Relaxed structures: BaSrHfTiO6

Biaxial strain was applied to BaSrHfTiO6 in the (001) plane. Positive strain is tensile. Indices refer to the conventional cell of the ordered crystal (Pmm2). On the tetragonal axes of the simpler crystal in which Sr and Ba aren't told apart, (001) is of the type {001}. The atoms and the rest of the lattice relaxed, so that the only stress is the imposed one.

BaSrHfTiO6 (Pmm2), relaxed in LDA (VASP):
{"group": "Pmm2", "cell": {"a": 5.626, "b": 5.63, "c": 4.056}, "sites": [["Ba", "1b", 0, 0.5, 0.0042], ["Hf", "1d", 0.5, 0.5, 0.4975], ["O", "1a", 0, 0, 0.9787], ["O", "1d", 0.5, 0.5, 0.9932], ["O", "4i", 0.2459, 0.2401, 0.4836], ["Sr", "1c", 0.5, 0, 0.0231], ["Ti", "1a", 0, 0, 0.5287]]}

BaSrHfTiO6 (Pmm2), -1.5% biaxial strain in the (001) plane, relaxed in LDA (VASP):
{"group": "Pmm2", "cell": {"a": 5.542, "b": 5.546, "c": 4.105}, "sites": [["Ba", "1b", 0, 0.5, 0.007], ["Hf", "1d", 0.5, 0.5, 0.5011], ["O", "1a", 0, 0, 0.9765], ["O", "1d", 0.5, 0.5, 0.9933], ["O", "4i", 0.2453, 0.2399, 0.4795], ["Sr", "1c", 0.5, 0, 0.0302], ["Ti", "1a", 0, 0, 0.5338]]}

BaSrHfTiO6 (Pmm2), -3% biaxial strain in the (001) plane, relaxed in LDA (VASP):
{"group": "Pmm2", "cell": {"a": 5.457, "b": 5.461, "c": 4.177}, "sites": [["Ba", "1b", 0, 0.5, 0.0138], ["Hf", "1d", 0.5, 0.5, 0.51], ["O", "1a", 0, 0, 0.9718], ["O", "1d", 0.5, 0.5, 0.9934], ["O", "4i", 0.2445, 0.2399, 0.4724], ["Sr", "1c", 0.5, 0, 0.0416], ["Ti", "1a", 0, 0, 0.5396]]}

BaSrHfTiO6 (Pmm2), -4.5% biaxial strain in the (001) plane, relaxed in LDA (VASP):
{"group": "Pmm2", "cell": {"a": 5.373, "b": 5.377, "c": 4.317}, "sites": [["Ba", "1b", 0, 0.5, 0.0256], ["Hf", "1d", 0.5, 0.5, 0.528], ["O", "1a", 0, 0, 0.9612], ["O", "1d", 0.5, 0.5, 0.9897], ["O", "4i", 0.2438, 0.2403, 0.4615], ["Sr", "1c", 0.5, 0, 0.0627], ["Ti", "1a", 0, 0, 0.5468]]}

BaSrHfTiO6 (Pmm2), -4.5% biaxial strain in the (001) plane, other dimensions held, relaxed in LDA (VASP):
{"group": "Pmm2", "cell": {"a": 5.373, "b": 5.377, "c": 4.056}, "sites": [["Ba", "1b", 0, 0.5, 0.0075], ["Hf", "1d", 0.5, 0.5, 0.5071], ["O", "1a", 0, 0, 0.9843], ["O", "1d", 0.5, 0.5, 0.9963], ["O", "4i", 0.2452, 0.2388, 0.4752], ["Sr", "1c", 0.5, 0, 0.0265], ["Ti", "1a", 0, 0, 0.5374]]}
